Crystal record: Ti4Pt3RuSi8 (Pm)

This crystal was modelled from Ti4Pt3NiSi8 (Pm; itself made from PtSi by substitution) by replacing Ni by Ru.

How was it computed?
The geometry is from PBE (420 eV cutoff) under symmetry constraints. Values from the machine-learned potential PET-OMat-S and r2SCAN follow a separate relaxation.

Computing times, on virtual CPUs of a shared Intel Xeon (Granite Rapids) server
Method | k-points | One run
PBE | 5×8×3 | 2.8 min on 2 CPUs
r2SCAN | 5×8×3 | 1.7 min on 2 CPUs
PET-OMat-S | n/a | 1.6 s on 1 CPU
One run is the wall time to compute the 16-atom cell from scratch, at fixed geometry with those k-points, plus any analysis of its bands, orbitals and charges, which differs between methods.

The density of states is a broadened average over interpolated bands, and can be 20% or more from the value at the Fermi level itself.

Where are the atoms?
The crystal is monoclinic (Pm). Its primitive cell in extended XYZ format, in Å:
16
Lattice="-0.4225 0 -6.033 0 3.5224 0 11.7974 0 0.0054" pbc="T T T"
Si 3.599 1.761 -5.558
Si 2.005 0 -0.122
Si 1.083 1.761 -3.668
Si 4.766 0 -2.633
Si 9.377 1.761 -5.748
Si 7.684 0 -0.685
Si 6.622 1.761 -3.692
Si 10.46 0 -1.756
Ti 2.931 1.761 -1.846
Ti 11.124 0 -4.421
Ti 8.804 1.761 -2.259
Ti 0.221 1.761 -1.066
Ru 2.737 0 -3.993
Pt 5.83 1.761 -1.359
Pt 8.302 0 -4.426
Pt 5.453 0 -4.989

What does the calculation predict?
Property | Method and value
Formation energy (eV/atom) | PBE gives −0.493, PET-OMat-S gives −0.505, r2SCAN gives −0.503
Volume per atom (Å³) | PBE gives 15.67, PET-OMat-S gives 15.64, r2SCAN gives 15.49
Bulk modulus (GPa) | PET-OMat-S gives 134
Density of states within 0.4 eV of E_F (states/eV per atom) | PBE gives 0.62, r2SCAN gives 0.54

It has no band gap in PBE, and the states at the Fermi level are mainly Ti d and Si p.

What is known of its stability?
At 0 K, PET-OMat-S finds it unstable, with imaginary vibration in a supercell of 64 atoms (down to 114i cm⁻¹).